Mn3Ir (Pm-3n)

This crystal was derived from Cr3Ir (Pm-3n) by replacing Cr by Mn.

The geometry is from r2SCAN (our DFT code, 500 eV cutoff) under symmetry constraints. Values from the hybrid HSE06 (our DFT code) and PBEsol (our DFT code) follow a separate relaxation.

Computing times, on virtual CPUs of a shared AMD EPYC server
Method | k-points | One run
r2SCAN (our DFT code) | 8×8×8 | 77 s on 1 CPU
r2SCAN (VASP) | 8×8×8 | not given
PBEsol (our DFT code) | 8×8×8 | 43 s on 1 CPU
r2SCAN+SOC (VASP) | 8×8×8 | not given
r2SCAN (our DFT code, second run) | 8×8×8 | 51 s on 1 CPU
r2SCAN-L (VASP) | 8×8×8 | not given
HSE06 (our DFT code) | 7×7×7 | 31 s on 16 CPUs
PBEsol+DMFT (w2dynamics) | 12×12×12 | not given
One run is the wall time to compute the 8-atom cell from scratch, at fixed geometry with those k-points, plus any analysis of its bands, orbitals and charges, which differs between methods. DMFT's k-points and times are for primitive cells, which can have fewer atoms, and one run covers its bands and all the iterations of its loop.

r2SCAN tends to overstate a metal's moments. The formation energy's elemental references include antiferromagnetic fcc Mn. HSE06 tends to make a metal's bands too wide and its moments too large, so a GGA is often nearer to measurement. Bulk Mn3Ir was computed with parallel spins. At its relaxed geometry under PBEsol, the lower of two antiparallel starts ends about 25 meV per magnetic atom lower, so the moment, gap and stability given are not the ground state's. That test may not hold for r2SCAN, which finds much larger moments.

The crystal is cubic (Pm-3n). Its primitive cell in fractional coordinates:
a, b, c = 4.932, 4.932, 4.932 Å; α, β, γ = 90°, 90°, 90°
Mn 0.25 0 0.5
Mn 0.75 0 0.5
Mn 0.5 0.75 0
Mn 0.5 0.25 0
Mn 0 0.5 0.75
Mn 0 0.5 0.25
Ir 0 0 0
Ir 0.5 0.5 0.5

At 0 K, r2SCAN finds no imaginary vibration at the zone centre, though HSE06 finds it unstable in this magnetic order.

Property | Method and value
Formation energy (eV/atom) | r2SCAN gives 0.017, HSE06 gives 0.021, PBEsol gives −0.031
Spin moment per atom (μB) | r2SCAN gives 3.02, HSE06 gives 3.42, PBEsol gives 0.79
Volume per atom (Å³) | r2SCAN gives 15.00, HSE06 gives 16.35, PBEsol gives 11.68
Bulk modulus (GPa) | PBEsol gives 272

It has no band gap in r2SCAN, and the states at the Fermi level are mainly Mn d and Ir d. It has none in HSE06 either. The machine-learned potential SevenNet-0 disagrees on the bulk modulus, giving 64 GPa. Dynamical mean-field theory (PBEsol+DMFT in w2dynamics; U = 6 eV and J = 0.76 eV on Mn d) describes the paramagnet at 600 K. Such results depend on U and J. The paramagnet is a bad metal, in which d electrons of Mn scatter too strongly to form quasiparticles, so it has no mass enhancement. It has unscreened d moments of up to 3.6 μB.

A sample of this composition has been made, with a cell that fits Pm-3m (quoted by Yamada et al., 2024).